Computed properties of LuGaAl2O6 (R3m)

LuGaAl2O6 was derived from InGaAl2O6 (R3m; itself made from Al2O3 by substitution) by replacing In by Lu.

Method
The DFT code relaxed the cell in r2SCAN, with the DFT code's soft PAW datasets, plane waves to 500 eV, Gaussian smearing of 0.02 eV. That geometry also served for the hybrid HSE06. A copy was also relaxed with PBEsol and the machine-learned potential MACE-MPA-0.

Computing times, on virtual CPUs of a shared AMD EPYC server
Method | k-points | One run
r2SCAN | 8×8×8 | 70 s on 1 CPU
PBEsol | 8×8×8 | 41 s on 1 CPU
r2SCAN+D3(BJ) | 8×8×8 | 49 s on 1 CPU
HSE06 | 5×5×5 | 53 s on 2 CPUs
RS-DDH | 5×5×5 | 62 s on 2 CPUs
MACE-MPA-0 | n/a | under 1 s on 1 CPU
One run is the wall time to compute the 10-atom cell from scratch, at fixed geometry with those k-points, plus any analysis of its bands, orbitals and charges, which differs between methods. One run of RS-DDH leaves out the run for its permittivity.

Structure
The crystal is trigonal (R3m). Its primitive cell in fractional coordinates:
a, b, c = 3.193, 3.193, 12.031 Å; α, β, γ = 97.63°, 97.63°, 60°
O 0.4888 0.4888 0.4665
O 0.2096 0.2096 0.6289
O 0.1035 0.1035 0.3106
O 0.9814 0.9814 0.9442
O 0.7054 0.7054 0.1161
O 0.5931 0.5931 0.7792
Al 0.1569 0.1569 0.4707
Al 0.9027 0.9027 0.7081
Ga 0.6499 0.6499 0.9496
Lu 0.4057 0.4057 0.217

Lu has 6 O at 2.15 to 2.20 Å; Ga has 5 O at 1.84 to 2.03 Å.

Properties
Property | r2SCAN | HSE06 | PBEsol | MACE-MPA-0
Band gap (eV) | 3.51 | 4.64 | 2.81 | n/a
Formation energy (eV/atom) | −2.971 | n/a | −2.777 | −2.903
Volume per atom (Å³) | 10.49 | n/a | 10.52 | 10.74
Mean static permittivity | 15.2 | n/a | 15.8 | n/a
Bulk modulus (GPa) | n/a | n/a | 199 | 194
Harmonic-mean electron mass (m_e) | 0.404 | n/a | 0.361 | n/a

In r2SCAN the gap is direct; the valence edge is mainly O p; the conduction edge is mainly Ga s and O s.

Stability
At 0 K, r2SCAN finds no imaginary vibration at the zone centre.